Relaxed structures from a DFT study of Ga on Bi's site in SrBi2Ta2O9 (Cmc21)

They can include metastable forms and reference structures, such as a clean host or a free molecule. Learned potentials proposed many of the starting structures, and made any amorphous part.

A periodic cell (Bi15GaO72Sr8Ta16, charge -2), relaxed in r2SCAN:
112
Lattice="0 0 -11.1166 0 11.1055 -5.5583 12.5713 -2.7764 0" pbc="T T T"
O 10.463 8.416 -15.525
O 1.677 8.377 -15.4
O 6.287 8.392 -15.146
O 12.543 3.93 -14.102
O 8.624 4.567 -14.102
O 3.938 7.286 -14.113
Ta 10.469 4.185 -14.012
Ta 2.095 6.964 -14.017
Sr 0.009 9.752 -13.982
Bi 5.077 9.592 -13.619
Bi 5.046 3.97 -13.516
Bi 7.553 6.764 -13.545
O 10.449 2.69 -12.745
O 2.004 5.497 -12.74
O 10.49 8.239 -12.749
O 1.737 2.742 -12.603
O 10.878 5.492 -12.609
O 1.695 8.278 -12.616
O 6.389 2.76 -12.381
O 6.302 8.262 -12.376
O 6.275 5.497 -12.345
O 3.982 4.088 -11.385
O 8.625 6.603 -11.356
O 8.617 0.999 -11.308
O 12.547 1.606 -11.273
O 12.565 7.165 -11.282
O 3.941 9.35 -11.305
Sr 0.028 1.404 -11.186
Ta 10.469 1.383 -11.224
Ta 2.151 4.178 -11.229
Sr 0.006 6.925 -11.198
Ta 10.467 6.924 -11.229
Ta 2.105 9.707 -11.223
Bi 7.546 -1.205 -10.766
Bi 7.455 4.23 -10.785
Bi 5.046 7.117 -10.797
Ga 4.988 1.459 -10.742
O 10.433 2.864 -9.96
O 10.494 8.406 -9.963
O 2.103 0.043 -9.893
O 2.046 5.639 -9.946
O 10.858 0.059 -9.83
O 1.807 2.833 -9.822
O 10.854 5.6 -9.832
O 1.68 8.376 -9.832
O 6.25 5.626 -9.585
O 6.306 8.418 -9.572
O 6.274 0.018 -9.533
O 6.326 2.824 -9.505
O 3.939 7.294 -8.568
O 12.566 -1.6 -8.533
O 8.633 -1.034 -8.529
O 12.551 3.918 -8.503
O 8.618 4.551 -8.49
Ta 10.479 -1.371 -8.443
Ta 2.153 1.412 -8.424
Sr 0.01 4.171 -8.431
Ta 10.458 4.179 -8.439
Ta 2.099 6.963 -8.439
Sr -0.001 9.737 -8.424
O 3.953 1.748 -8.179
Bi 7.487 1.234 -8.094
Bi 5.033 3.915 -8.045
Bi 7.528 6.721 -8.002
Bi 5.06 9.552 -7.994
O 10.441 2.682 -7.184
O 2.103 5.473 -7.176
O 10.455 8.242 -7.198
O 2.044 -0.077 -7.15
O 10.883 5.499 -7.05
O 1.688 8.279 -7.054
O 10.871 -0.057 -7.044
O 1.632 2.736 -7.046
O 6.265 -0.067 -6.801
O 6.328 2.692 -6.776
O 6.264 5.427 -6.797
O 6.281 8.188 -6.796
O 3.929 3.768 -5.759
O 8.626 6.571 -5.792
O 3.936 9.271 -5.761
O 8.626 0.982 -5.709
Ta 10.459 1.375 -5.667
O 12.557 1.656 -5.726
Ta 2.09 4.145 -5.671
Ta 10.468 6.942 -5.676
Ta 2.12 9.725 -5.66
O 0.003 9.98 -5.744
Sr 0.004 1.364 -5.645
Sr 12.567 4.161 -5.644
Bi 5.031 1.564 -5.259
Bi 7.547 -1.18 -5.224
Bi 7.524 4.308 -5.23
Bi 5.028 7.077 -5.227
O 2.098 0.069 -4.376
O 10.431 2.865 -4.403
O 2.095 5.625 -4.396
O 10.907 0.055 -4.275
O 1.679 2.824 -4.273
O 10.865 5.62 -4.28
O 6.257 0.086 -4.021
O 6.314 2.844 -4.04
O 6.285 5.631 -4.018
O 8.644 -1.024 -3.054
O 3.952 1.776 -3.047
Ta 10.48 -1.369 -2.897
O 0.013 1.154 -2.93
Ta 2.123 1.408 -2.879
Sr 0.007 4.182 -2.857
Bi 7.527 1.243 -2.43
O 2.118 -0.078 -1.608
O 10.857 -0.062 -1.492
O 6.376 -0.19 -1.302

A periodic cell (Bi15GaO72Sr8Ta16), relaxed in r2SCAN:
112
Lattice="0 0 -11.1166 0 11.1055 -5.5583 12.5713 -2.7764 0" pbc="T T T"
O 10.499 8.389 -15.515
O 1.679 8.332 -15.422
O 6.241 8.506 -15.107
O 8.633 4.541 -14.103
O 3.936 7.357 -14.106
Ta 10.483 4.17 -14.012
O 0.018 6.663 -14.034
Ta 2.1 6.928 -13.999
Sr 0.012 9.735 -14.012
Bi 7.489 6.756 -13.515
Bi 4.954 9.55 -13.519
Bi 4.965 3.846 -13.36
O 10.462 2.679 -12.755
O 10.427 8.24 -12.757
O 2.223 5.428 -12.728
O 1.692 2.711 -12.639
O 10.879 5.493 -12.629
O 1.695 8.262 -12.628
O 6.273 5.407 -12.297
O 6.255 8.228 -12.348
O 6.121 2.479 -12.128
O 8.639 0.989 -11.357
O 0.021 4.404 -11.328
O 8.632 6.55 -11.284
O 3.953 9.307 -11.335
Ta 2.1 9.705 -11.253
O 0.022 9.981 -11.348
Sr 12.552 -1.431 -11.225
Ta 10.478 1.366 -11.246
O 3.931 3.503 -11.172
Ta 2.092 4.098 -11.217
Sr 0.007 6.916 -11.224
Ta 10.486 6.932 -11.248
Bi 7.435 -1.095 -10.767
Bi 7.633 4.438 -10.673
Bi 5.031 7.141 -10.74
Ga 5.242 1.97 -10.427
O 1.978 0.003 -9.963
O 10.45 2.839 -9.975
O 2.139 5.58 -9.963
O 10.487 8.395 -9.967
O 10.89 0.031 -9.858
O 1.595 2.796 -9.857
O 10.919 5.594 -9.871
O 1.709 8.359 -9.864
O 6.191 0.359 -9.719
O 6.291 8.466 -9.559
O 6.305 5.722 -9.518
O 6.382 3.049 -9.389
O 3.943 1.714 -8.977
O 8.609 -0.971 -8.553
O 8.668 4.616 -8.582
O 0.005 6.663 -8.554
O 3.953 7.273 -8.556
Ta 10.435 -1.37 -8.465
O 0.031 1.151 -8.455
Ta 2.123 1.383 -8.52
Ta 10.506 4.172 -8.462
Ta 2.103 6.933 -8.466
Sr 0.006 4.142 -8.417
Sr 0.003 9.719 -8.446
Bi 7.477 1.282 -7.992
Bi 4.992 9.536 -7.988
Bi 5.066 4.132 -7.911
Bi 7.574 6.842 -7.939
O 2.224 -0.092 -7.217
O 10.453 2.688 -7.197
O 2.115 5.461 -7.184
O 10.421 8.239 -7.195
O 10.853 -0.062 -7.071
O 1.857 2.697 -7.093
O 10.888 5.479 -7.072
O 1.683 8.245 -7.086
O 6.242 -0.083 -6.836
O 6.319 5.477 -6.769
O 6.257 8.21 -6.778
O 6.255 2.698 -6.726
O 8.614 1.018 -5.757
O 0.016 4.36 -5.787
O 8.636 6.523 -5.763
O 12.549 7.15 -5.801
O 3.924 9.302 -5.779
Sr 0.016 1.398 -5.693
Ta 10.46 1.366 -5.684
O 3.986 3.859 -5.694
Ta 2.126 4.143 -5.672
Sr 0.006 6.897 -5.657
Ta 10.485 6.916 -5.681
Ta 2.085 9.669 -5.686
Bi 7.521 -1.165 -5.225
Bi 5.002 7.151 -5.174
Bi 4.995 1.618 -5.148
Bi 7.53 4.357 -5.113
O 2.117 0.06 -4.414
O 10.497 2.845 -4.411
O 2.087 5.605 -4.387
O 10.888 0.04 -4.303
O 1.702 2.799 -4.31
O 10.898 5.581 -4.292
O 6.257 0.134 -4.043
O 6.271 5.706 -3.989
O 6.264 2.892 -3.888
O 8.631 -0.973 -3.043
O 0.003 1.132 -2.968
O 3.929 1.761 -2.997
Ta 10.464 -1.376 -2.91
Ta 2.078 1.372 -2.896
Sr 0.006 4.15 -2.889
Bi 7.472 1.206 -2.371
O 2.104 -0.111 -1.64
O 10.886 -0.068 -1.518
O 6.284 -0.211 -1.331

A periodic cell (Bi15GaO72Sr8Ta16, charge -1, atomic moments summing to 0.7 μB), relaxed in r2SCAN:
112
Lattice="0 0 -11.1166 0 11.1055 -5.5583 12.5713 -2.7764 0" pbc="T T T"
O 10.447 8.419 -15.535
O 1.679 8.378 -15.409
O 6.289 8.437 -15.127
O 12.552 3.925 -14.104
O 8.619 4.562 -14.096
O 3.935 7.332 -14.106
Ta 10.467 4.185 -14.013
Ta 2.088 6.96 -14.018
Sr 0.005 9.749 -13.992
Bi 5.023 9.548 -13.553
Bi 7.537 6.752 -13.537
Bi 5.021 3.936 -13.444
O 10.455 2.687 -12.758
O 10.449 8.233 -12.757
O 2.047 5.49 -12.743
O 1.72 2.734 -12.614
O 10.876 5.492 -12.614
O 1.675 8.279 -12.625
O 6.28 8.226 -12.351
O 6.317 2.627 -12.292
O 6.29 5.444 -12.337
O 3.969 3.977 -11.37
O 3.935 9.339 -11.355
O 8.626 0.998 -11.34
O 12.556 1.617 -11.285
O 8.621 6.56 -11.326
O 12.557 7.183 -11.29
Sr 0.02 1.398 -11.187
Ta 10.473 1.382 -11.232
Ta 2.136 4.164 -11.227
Sr 0.004 6.923 -11.206
Ta 10.469 6.931 -11.231
Ta 2.091 9.708 -11.236
Bi 7.564 -1.219 -10.758
Ga 5.481 1.517 -10.792
Bi 5.029 7.112 -10.758
Bi 7.544 4.327 -10.738
O 10.43 2.869 -9.973
O 10.457 8.417 -9.972
O 2.102 0.057 -9.919
O 2.079 5.635 -9.949
O 10.859 0.062 -9.836
O 1.763 2.827 -9.828
O 10.867 5.605 -9.839
O 1.683 8.375 -9.845
O 6.304 0.134 -9.622
O 6.348 2.826 -9.555
O 6.27 5.642 -9.57
O 6.284 8.424 -9.558
O 8.621 -1.011 -8.563
O 3.938 7.328 -8.552
O 12.546 -1.611 -8.526
O 12.552 3.913 -8.516
O 8.621 4.566 -8.542
Ta 10.48 -1.374 -8.45
Ta 2.162 1.414 -8.441
Sr 0.005 4.165 -8.432
Ta 10.471 4.179 -8.446
Ta 2.096 6.964 -8.444
Sr -0.001 9.732 -8.427
O 3.961 1.765 -8.261
Bi 7.543 1.208 -8.013
Bi 5.034 3.89 -8.039
Bi 7.522 6.746 -7.967
Bi 5.029 9.561 -7.955
O 2.059 -0.08 -7.169
O 10.427 2.679 -7.198
O 2.107 5.475 -7.179
O 10.446 8.234 -7.207
O 10.854 -0.058 -7.05
O 1.645 2.733 -7.057
O 10.873 5.492 -7.054
O 1.676 8.28 -7.062
O 6.287 -0.107 -6.808
O 6.332 2.683 -6.771
O 6.255 5.442 -6.783
O 6.29 8.231 -6.776
O 3.934 3.754 -5.775
O 8.62 6.565 -5.782
O 3.931 9.291 -5.787
O 8.617 0.984 -5.738
Sr -0.001 1.377 -5.657
Ta 10.46 1.38 -5.667
O 12.554 1.648 -5.738
Ta 2.095 4.144 -5.679
Ta 10.468 6.939 -5.676
O 12.564 7.201 -5.748
Ta 2.106 9.724 -5.665
Sr 12.568 4.159 -5.646
Bi 7.53 -1.218 -5.205
Bi 5.029 1.577 -5.211
Bi 7.521 4.336 -5.205
Bi 5.029 7.104 -5.205
O 2.104 0.068 -4.39
O 10.43 2.869 -4.413
O 2.112 5.624 -4.399
O 10.883 0.057 -4.277
O 1.678 2.824 -4.283
O 10.865 5.617 -4.282
O 6.268 0.084 -4.006
O 6.315 2.854 -3.996
O 6.274 5.658 -4.005
O 8.626 -1.001 -3.003
O 0.001 1.146 -2.953
O 3.944 1.769 -3.04
Ta 10.474 -1.371 -2.895
Ta 2.105 1.405 -2.888
Sr 0.004 4.18 -2.863
Bi 7.552 1.201 -2.445
O 2.11 -0.08 -1.621
O 10.873 -0.065 -1.497
O 6.299 -0.095 -1.223

A periodic cell (Bi15GaO72Sr8Ta16), relaxed in r2SCAN:
112
Lattice="0 0 -11.1166 0 11.1055 -5.5583 12.5713 -2.7764 0" pbc="T T T"
O 10.428 8.437 -15.533
O 1.687 8.378 -15.399
O 6.29 8.353 -15.093
O 12.542 3.928 -14.108
O 8.613 4.566 -14.098
O 3.93 7.318 -14.083
Ta 10.464 4.194 -13.997
Ta 2.074 6.96 -14.006
Sr 0.011 9.758 -13.984
Bi 7.524 6.73 -13.54
Bi 4.972 9.51 -13.508
Bi 5.049 3.911 -13.429
O 10.451 2.698 -12.737
O 1.992 5.511 -12.698
O 10.5 8.226 -12.744
O 1.731 2.756 -12.601
O 10.865 5.491 -12.59
O 1.67 8.292 -12.62
O 6.443 2.627 -12.404
O 6.287 5.449 -12.31
O 6.251 8.199 -12.326
O 3.978 3.99 -11.375
O 3.926 9.358 -11.386
O 8.623 6.613 -11.292
O 12.564 7.176 -11.275
Sr 12.568 -1.337 -11.182
O 8.506 1.222 -11.153
Ta 10.423 1.414 -11.198
O 12.505 1.584 -11.238
Ta 2.151 4.172 -11.21
Sr 0.006 6.913 -11.191
Ta 10.493 6.938 -11.211
Ta 2.073 9.714 -11.221
Ga 6.534 1.419 -10.939
Bi 7.6 -1.449 -10.678
Bi 7.658 4.439 -10.726
Bi 5.024 7.073 -10.734
O 10.455 2.906 -9.952
O 10.498 8.429 -9.963
O 2.127 0.058 -9.893
O 2.085 5.632 -9.916
O 10.766 0.078 -9.811
O 1.787 2.831 -9.818
O 10.879 5.621 -9.819
O 1.694 8.374 -9.836
O 6.387 0.056 -9.654
O 6.505 2.801 -9.613
O 6.291 5.642 -9.561
O 6.261 8.412 -9.538
O 12.539 -1.589 -8.549
O 8.597 -1.126 -8.494
O 12.554 3.928 -8.488
O 8.641 4.628 -8.525
O 3.942 7.382 -8.489
Ta 10.491 -1.38 -8.425
Ta 2.165 1.422 -8.428
Sr -0.001 4.17 -8.434
Ta 10.493 4.194 -8.419
Ta 2.099 6.981 -8.417
Sr 0.007 9.761 -8.41
O 3.967 1.758 -8.222
Bi 5.089 3.803 -8.105
Bi 7.621 1.115 -7.911
Bi 7.539 6.735 -7.942
Bi 5.044 9.555 -7.888
O 10.411 2.689 -7.181
O 10.424 8.238 -7.198
O 2.03 -0.052 -7.14
O 1.629 2.749 -7.054
O 2.099 5.502 -7.145
O 1.661 8.304 -7.051
O 10.843 -0.055 -7.038
O 10.887 5.506 -7.027
O 6.261 -0.138 -6.795
O 6.365 2.649 -6.793
O 6.247 5.439 -6.777
O 6.306 8.243 -6.712
O 3.942 3.748 -5.812
O 8.613 6.589 -5.753
O 3.933 9.291 -5.786
O 8.621 0.965 -5.721
O 12.544 1.653 -5.721
Ta 2.111 4.142 -5.676
Ta 10.476 6.945 -5.658
O 12.564 7.232 -5.718
Sr 0.006 1.385 -5.636
Ta 10.48 1.388 -5.645
Sr 0.007 6.94 -5.631
Ta 2.106 9.739 -5.65
Bi 5.016 1.561 -5.271
Bi 7.516 -1.324 -5.224
Bi 7.526 4.334 -5.218
Bi 5.009 7.04 -5.203
O 2.073 0.063 -4.355
O 10.405 2.87 -4.394
O 2.126 5.607 -4.368
O 1.684 2.823 -4.276
O 10.861 5.63 -4.264
O 10.882 0.075 -4.249
O 6.262 0.061 -4.058
O 6.338 2.799 -4.042
O 6.256 5.613 -3.994
O 8.607 -1.036 -3.087
O 3.953 1.761 -3.028
O 12.548 -1.579 -2.887
Ta 10.462 -1.371 -2.884
Ta 2.119 1.422 -2.872
Sr 12.567 1.401 -2.832
Bi 7.583 1.181 -2.724
O 2.116 -0.058 -1.594
O 10.719 -0.045 -1.456
O 6.451 -0.038 -1.228

A periodic cell (Bi35GaO162Sr18Ta36, charge -2), relaxed in r2SCAN:
252
Lattice="12.5713 8.3291 0 12.5713 -8.3291 0 0 0 -16.6749" pbc="T T T"
Bi 17.617 -1.274 -16.35
Bi 7.555 -1.214 -16.325
Ga 4.995 1.423 -16.31
Bi 20.115 1.541 -16.312
Bi 7.479 4.206 -16.331
Bi 17.582 4.32 -16.335
O 10.453 -2.691 -15.534
O 14.633 -2.686 -15.518
O 2.099 0.04 -15.462
O 23.026 0.083 -15.533
O 14.671 2.848 -15.533
O 10.447 2.857 -15.525
O 10.851 -5.494 -15.403
O 14.384 -5.498 -15.389
O 10.875 0.055 -15.404
O 14.258 0.056 -15.41
O 10.867 5.61 -15.405
O 14.251 5.596 -15.412
O 6.294 -2.719 -15.142
O 18.827 -2.728 -15.143
O 6.278 0.015 -15.088
O 18.873 0.056 -15.138
O 6.335 2.813 -15.052
O 18.839 2.841 -15.128
O 16.513 4.529 -14.153
O 12.546 -7.152 -14.104
O 12.564 -1.629 -14.075
O 8.63 -1.023 -14.099
O 16.513 -1.012 -14.118
O 21.19 1.767 -14.131
O 12.569 3.913 -14.089
O 8.627 4.547 -14.061
Ta 10.479 -6.927 -14.018
Sr 12.58 -4.162 -14.011
Ta 10.468 -1.377 -14.014
Ta 14.668 -1.373 -14.017
Ta 2.155 1.41 -13.995
Sr 12.567 1.4 -13.99
Ta 10.468 4.183 -14.014
Ta 14.67 4.18 -14.026
Sr 12.584 6.975 -14
O 3.955 1.743 -13.738
Bi 17.601 -4.423 -13.615
Bi 7.53 -4.345 -13.556
Bi 20.105 -1.609 -13.565
Bi 5.081 -1.508 -13.62
Bi 7.492 1.241 -13.642
Bi 17.607 1.187 -13.562
O 10.451 -2.863 -12.753
O 14.687 2.698 -12.752
O 14.681 -2.852 -12.742
O 2.034 -0.077 -12.718
O 23.037 -0.08 -12.748
O 10.459 2.697 -12.741
O 10.86 -5.604 -12.623
O 14.2 -5.592 -12.62
O 10.865 -0.05 -12.619
O 14.261 -0.051 -12.63
O 10.889 5.501 -12.626
O 14.276 5.498 -12.626
O 18.825 -2.887 -12.357
O 6.308 -2.841 -12.37
O 18.875 -0.103 -12.355
O 18.83 2.687 -12.355
O 6.261 -0.058 -12.348
O 6.318 2.696 -12.318
O 21.193 -1.786 -11.366
O 16.516 0.99 -11.357
O 8.614 -4.552 -11.345
O 16.498 -4.576 -11.31
O 12.546 -3.904 -11.294
O 3.946 -1.755 -11.3
O 8.622 1.004 -11.261
O 12.581 1.635 -11.306
O 12.552 7.172 -11.282
Sr 12.563 -6.963 -11.227
Ta 10.466 -4.175 -11.242
Ta 14.664 -4.187 -11.248
Sr 12.571 -1.394 -11.22
Ta 10.454 1.376 -11.237
Ta 14.671 1.38 -11.245
Sr 12.566 4.155 -11.219
Ta 10.465 6.925 -11.243
Ta 14.677 6.929 -11.239
Bi 7.544 -1.173 -10.795
Bi 17.611 -1.216 -10.783
Bi 5.018 1.568 -10.826
Bi 20.103 1.577 -10.77
Bi 7.518 4.324 -10.801
Bi 17.605 4.38 -10.79
O 10.434 -2.691 -9.973
O 14.676 -2.702 -9.967
O 2.105 0.071 -9.951
O 23.003 0.079 -9.973
O 10.464 2.86 -9.965
O 14.695 2.855 -9.971
O 14.272 0.054 -9.851
O 10.865 -5.498 -9.848
O 14.242 -5.503 -9.846
O 10.892 0.055 -9.845
O 10.856 5.605 -9.843
O 14.254 5.601 -9.85
O 6.309 -2.671 -9.579
O 18.84 -2.691 -9.581
O 6.261 0.095 -9.575
O 18.869 0.091 -9.574
O 6.287 2.863 -9.582
O 18.833 2.88 -9.578
O 8.624 -0.986 -8.572
O 16.519 -1.009 -8.566
O 21.187 1.779 -8.568
O 16.517 4.562 -8.579
O 12.555 -7.192 -8.535
Ta 10.466 -6.929 -8.466
Ta 14.668 -6.922 -8.465
O 12.568 -1.635 -8.536
Ta 10.464 -1.37 -8.469
Ta 14.671 -1.378 -8.469
O 3.933 1.79 -8.548
O 12.572 3.921 -8.53
Ta 10.46 4.18 -8.462
Ta 14.674 4.184 -8.469
O 8.616 4.544 -8.538
Sr 12.565 -4.152 -8.447
Sr 12.57 1.402 -8.447
Sr 12.568 6.951 -8.448
Bi 7.529 -4.341 -7.994
Bi 17.595 -4.349 -8.012
Bi 5.044 -1.558 -8
Bi 20.109 -1.582 -7.993
Bi 7.529 1.22 -8.018
Bi 17.598 1.201 -7.989
O 10.454 -2.856 -7.197
O 14.681 -2.851 -7.189
O 2.107 -0.067 -7.179
O 23.02 -0.079 -7.195
O 10.455 2.698 -7.192
O 14.69 2.701 -7.196
O 10.874 -5.611 -7.071
O 14.249 -5.604 -7.07
O 10.873 -0.055 -7.069
O 14.264 -0.053 -7.077
O 10.877 5.499 -7.068
O 14.271 5.501 -7.071
O 6.295 -2.871 -6.799
O 18.832 -2.868 -6.793
O 6.274 -0.085 -6.809
O 18.868 -0.102 -6.795
O 6.303 2.695 -6.816
O 18.843 2.675 -6.798
O 8.623 -4.554 -5.79
O 16.512 -4.552 -5.803
O 12.568 -3.918 -5.762
O 3.945 -1.766 -5.784
O 21.197 -1.761 -5.796
O 8.62 1.005 -5.789
O 16.516 1.006 -5.795
O 12.569 1.635 -5.765
O 12.571 7.187 -5.767
Sr 12.576 -6.95 -5.657
Ta 10.471 -4.178 -5.689
Ta 14.67 -4.18 -5.685
Sr 12.57 -1.397 -5.67
Ta 10.464 1.378 -5.688
Ta 14.67 1.381 -5.689
Sr 12.57 4.156 -5.664
Ta 10.472 6.931 -5.686
Ta 14.67 6.932 -5.684
Bi 7.546 -1.196 -5.202
Bi 17.611 -1.222 -5.199
Bi 5.033 1.564 -5.22
Bi 20.108 1.57 -5.207
Bi 7.535 4.331 -5.216
Bi 17.596 4.358 -5.196
O 10.463 -2.702 -4.423
O 14.684 -2.699 -4.413
O 2.101 0.069 -4.397
O 23.05 0.084 -4.417
O 10.453 2.859 -4.416
O 14.672 2.855 -4.417
O 10.882 -5.494 -4.292
O 14.267 -5.496 -4.288
O 10.873 0.065 -4.294
O 14.266 0.059 -4.297
O 10.879 5.615 -4.289
O 14.257 5.607 -4.294
O 6.292 -2.665 -4.008
O 18.858 -2.681 -4.017
O 6.267 0.101 -4.017
O 18.865 0.101 -4.017
O 6.322 2.849 -4.045
O 18.846 2.88 -4.017
O 8.632 -1.035 -3.063
O 3.959 1.76 -3.076
O 12.586 -7.163 -2.963
O 12.558 -1.619 -3.011
O 16.513 -1.02 -2.991
O 21.204 1.769 -3.014
O 12.562 3.917 -2.98
O 16.514 4.526 -3.027
O 8.628 4.562 -3.017
Ta 10.481 -6.924 -2.902
Sr 12.582 -4.153 -2.868
Ta 10.474 -1.377 -2.915
Ta 14.659 -1.37 -2.91
Ta 2.123 1.404 -2.896
Sr 12.565 1.401 -2.885
Ta 10.474 4.182 -2.905
Ta 14.668 4.185 -2.901
Sr 12.58 6.967 -2.87
Bi 17.622 -4.352 -2.38
Bi 7.544 -4.344 -2.416
Bi 20.143 -1.566 -2.415
Bi 5.056 -1.528 -2.41
Bi 7.54 1.249 -2.414
Bi 17.603 1.203 -2.421
O 10.472 -2.855 -1.638
O 14.588 -2.825 -1.631
O 2.118 -0.073 -1.619
O 23.048 -0.079 -1.645
O 10.438 2.698 -1.634
O 14.671 2.703 -1.635
O 10.877 -5.61 -1.51
O 14.327 -5.588 -1.505
O 10.857 -0.059 -1.511
O 14.247 -0.045 -1.521
O 10.882 5.497 -1.51
O 14.264 5.502 -1.515
O 6.373 -0.169 -1.284
O 6.396 2.757 -1.256
O 6.286 -2.899 -1.232
O 18.861 -2.845 -1.224
O 18.87 -0.104 -1.235
O 18.855 2.661 -1.239
O 16.561 -4.233 -0.278
O 21.203 -1.729 -0.263
O 8.623 -4.558 -0.242
O 12.556 -3.954 -0.169
O 3.94 -1.835 -0.211
O 8.619 1.008 -0.192
O 16.509 1.012 -0.25
O 12.558 1.638 -0.204
O 12.579 7.196 -0.198
Sr 12.605 -6.929 -0.082
Ta 10.476 -4.175 -0.122
Ta 14.72 -4.159 -0.123
Ta 2.112 -1.387 -0.109
Sr 12.573 -1.416 -0.099
Ta 10.473 1.376 -0.12
Ta 14.666 1.373 -0.128
Sr 12.572 4.16 -0.096
Ta 10.471 6.934 -0.125
